Relaxed structures: YScN2

In YScN2, every Sc atom was replaced by Al or Ga. Each began in the structure of YScN2, and the atoms and the lattice relaxed within its symmetry.

YGaN2 (P4/mmm), unstable to distortion according to a learned potential, relaxed in PBE (VASP):
{"group": "P4/mmm", "cell": {"a": 3.324, "c": 4.662}, "sites": [["Ga", "1a", 0, 0, 0], ["N", "1b", 0, 0, 0.5], ["N", "1c", 0.5, 0.5, 0], ["Y", "1d", 0.5, 0.5, 0.5]]}
